Crystal record: Sm2Ni3Si5 (Ibam)

The starting structure is Materials Project mp-1189327.

VASP relaxed the atoms and the lattice in PBE, with PBE PAW potentials (Si, Ni_pv, Sm_3), a 520 eV cutoff, Gaussian smearing of 0.1 eV and 5×5×5 k-points along the computed cell's own vectors. The spins are collinear and spin–orbit coupling is left out, so no moment has an orbital part. An atom's moment is the part within a sphere round it, so the atoms' moments needn't add up to the cell's.

Computing times, on virtual CPUs of a shared Intel Xeon server
Method | k-points | Work | Runs | Total CPU time
PBE (VASP) | 5×5×5 | 1 cell of 20 atoms, relaxed | 4 | 3.5 h
A total includes any relaxation, mostly from another method's geometry, and further runs for band edges, spin states, other properties or references, whose cells and meshes can differ.

The 4f electrons of Sm are frozen in the core, as in Sm³⁺, so no computed moment includes theirs. By Hund's rules the free ion has 0.71 μB, from spin and orbit together, and a crystal's field can lower that. The PBE formation energy is against the pure elements, each relaxed by the same method, and has no fitted corrections. In a test on known compounds, such values lay typically 0.05 eV per atom from measured enthalpies, and over 0.18 in one case of ten. It doesn't show whether the crystal is stable against other compounds.

The crystal is orthorhombic (Ibam). Its 20-atom cell in POSCAR format:
Sm2Ni3Si5
1.0
-4.8115 5.6468 2.8518
4.8115 -5.6468 2.8518
4.8115 5.6468 -2.8518
Si Ni Sm
10 6 4
Direct
0.25 0.75 0.5
0.75 0.25 0.5
0.0149 0.25 0.7649
0.4851 0.25 0.2351
0.9851 0.75 0.2351
0.5149 0.75 0.7649
0.608 0.3501 0.9581
0.392 0.6499 0.0419
0.108 0.1499 0.2579
0.892 0.8501 0.7421
0.25 0.25 0
0.75 0.75 0
0.6335 0.1113 0.7448
0.3665 0.8887 0.2552
0.1335 0.3887 0.5221
0.8665 0.6113 0.4779
0.8692 0.2624 0.1316
0.1308 0.7376 0.8684
0.3692 0.2376 0.6069
0.6308 0.7624 0.3931

Spin moments in μB, without the 4f electrons of Sm, in the same order of atoms:
PBE: 0.00 0.00 0.00 0.00 0.00 0.00 0.00 0.00 0.00 0.00 0.00 0.00 0.00 0.00 0.00 0.00 0.00 0.00 0.00 0.00

Net spin moment of the 20-atom cell, without the 4f electrons of Sm: PBE gives 0.00 μB
Formation energy: PBE gives −0.789 eV/atom
Volume: PBE gives 15.50 Å³ per atom

In PBE the state given has no atom with a moment of 0.1 μB or more, and no gap or one of under 0.1 eV. Its spins started with sizes of 1.5 μB on Ni. The crystal was first relaxed from a start with parallel spins, and two other patterns of signs were then tried at that geometry. Both ended with much the same moments as the first. An order that wasn't tried may lie lower. The relaxation kept the symmetry of the atoms and their starting spins. Any distortions of under 0.02 Å were then averaged out.